Relaxed structures: Na2GeMoN4

A uniaxial stress strained Na2GeMoN4 along [001]. Positive strain is tensile. Indices refer to the conventional cell of the ordered crystal (I-4). The atoms and the rest of the lattice relaxed, so that the only stress is the imposed one.

Na2GeMoN4 (I-4), relaxed in r2SCAN:
{"group": "I-4", "cell": {"a": 5.234, "c": 8.257}, "sites": [["Ge", "2b", 0, 0, 0.5], ["Mo", "2c", 0, 0.5, 0.25], ["N", "8g", 0.1523, 0.2482, 0.3745], ["Na", "2a", 0, 0, 0], ["Na", "2d", 0, 0.5, 0.75]]}

Na2GeMoN4 (I-4), relaxed in r2SCAN+D3(BJ)-ATM:
{"group": "I-4", "cell": {"a": 5.216, "c": 8.216}, "sites": [["Ge", "2b", 0, 0, 0.5], ["Mo", "2c", 0, 0.5, 0.25], ["N", "8g", 0.1544, 0.2482, 0.3746], ["Na", "2a", 0, 0, 0], ["Na", "2d", 0, 0.5, 0.75]]}

Na2GeMoN4 (I-4), -1.6% uniaxial strain along [001], relaxed in r2SCAN:
{"group": "I-4", "cell": {"a": 5.263, "c": 8.125}, "sites": [["Ge", "2b", 0, 0, 0.5], ["Mo", "2c", 0, 0.5, 0.25], ["N", "8g", 0.1528, 0.2486, 0.3749], ["Na", "2a", 0, 0, 0], ["Na", "2d", 0, 0.5, 0.75]]}

Na2GeMoN4 (I-4), -1.6% uniaxial strain along [001], relaxed in PBEsol:
{"group": "I-4", "cell": {"a": 5.255, "c": 8.17}, "sites": [["Ge", "2b", 0, 0, 0.5], ["Mo", "2c", 0, 0.5, 0.25], ["N", "8g", 0.1529, 0.2488, 0.3745], ["Na", "2a", 0, 0, 0], ["Na", "2d", 0, 0.5, 0.75]]}

Na2GeMoN4 (I-4), -0.8% uniaxial strain along [001], relaxed in r2SCAN:
{"group": "I-4", "cell": {"a": 5.249, "c": 8.191}, "sites": [["Ge", "2b", 0, 0, 0.5], ["Mo", "2c", 0, 0.5, 0.25], ["N", "8g", 0.1525, 0.2484, 0.3747], ["Na", "2a", 0, 0, 0], ["Na", "2d", 0, 0.5, 0.75]]}

Na2GeMoN4 (I-4), -0.8% uniaxial strain along [001], relaxed in PBEsol:
{"group": "I-4", "cell": {"a": 5.24, "c": 8.236}, "sites": [["Ge", "2b", 0, 0, 0.5], ["Mo", "2c", 0, 0.5, 0.25], ["N", "8g", 0.1526, 0.2486, 0.3742], ["Na", "2a", 0, 0, 0], ["Na", "2d", 0, 0.5, 0.75]]}

Na2GeMoN4 (I-4), +0.8% uniaxial strain along [001], relaxed in r2SCAN:
{"group": "I-4", "cell": {"a": 5.219, "c": 8.323}, "sites": [["Ge", "2b", 0, 0, 0.5], ["Mo", "2c", 0, 0.5, 0.25], ["N", "8g", 0.1521, 0.248, 0.3743], ["Na", "2a", 0, 0, 0], ["Na", "2d", 0, 0.5, 0.75]]}

Na2GeMoN4 (I-4), +0.8% uniaxial strain along [001], relaxed in PBEsol:
{"group": "I-4", "cell": {"a": 5.21, "c": 8.369}, "sites": [["Ge", "2b", 0, 0, 0.5], ["Mo", "2c", 0, 0.5, 0.25], ["N", "8g", 0.1522, 0.2481, 0.3738], ["Na", "2a", 0, 0, 0], ["Na", "2d", 0, 0.5, 0.75]]}

Na2GeMoN4 (I-4), +1.6% uniaxial strain along [001], relaxed in r2SCAN:
{"group": "I-4", "cell": {"a": 5.204, "c": 8.389}, "sites": [["Ge", "2b", 0, 0, 0.5], ["Mo", "2c", 0, 0.5, 0.25], ["N", "8g", 0.1518, 0.2477, 0.3741], ["Na", "2a", 0, 0, 0], ["Na", "2d", 0, 0.5, 0.75]]}

Na2GeMoN4 (I-4), +1.6% uniaxial strain along [001], relaxed in PBEsol:
{"group": "I-4", "cell": {"a": 5.195, "c": 8.435}, "sites": [["Ge", "2b", 0, 0, 0.5], ["Mo", "2c", 0, 0.5, 0.25], ["N", "8g", 0.1519, 0.2479, 0.3736], ["Na", "2a", 0, 0, 0], ["Na", "2d", 0, 0.5, 0.75]]}

Na2GeMoN4 (I-4), +1.6% uniaxial strain along [001], relaxed in r2SCAN+D3(BJ)-ATM:
{"group": "I-4", "cell": {"a": 5.187, "c": 8.348}, "sites": [["Ge", "2b", 0, 0, 0.5], ["Mo", "2c", 0, 0.5, 0.25], ["N", "8g", 0.154, 0.2478, 0.3742], ["Na", "2a", 0, 0, 0], ["Na", "2d", 0, 0.5, 0.75]]}

Na2GeMoN4 (I-4), +1.6% uniaxial strain along [001], other dimensions held, relaxed in r2SCAN:
{"group": "I-4", "cell": {"a": 5.234, "c": 8.389}, "sites": [["Ge", "2b", 0, 0, 0.5], ["Mo", "2c", 0, 0.5, 0.25], ["N", "8g", 0.1497, 0.2479, 0.3741], ["Na", "2a", 0, 0, 0], ["Na", "2d", 0, 0.5, 0.75]]}

Na2GeMoN4 (I-4), +1.6% uniaxial strain along [001], other dimensions held, relaxed in PBEsol:
{"group": "I-4", "cell": {"a": 5.225, "c": 8.435}, "sites": [["Ge", "2b", 0, 0, 0.5], ["Mo", "2c", 0, 0.5, 0.25], ["N", "8g", 0.1497, 0.248, 0.3736], ["Na", "2a", 0, 0, 0], ["Na", "2d", 0, 0.5, 0.75]]}
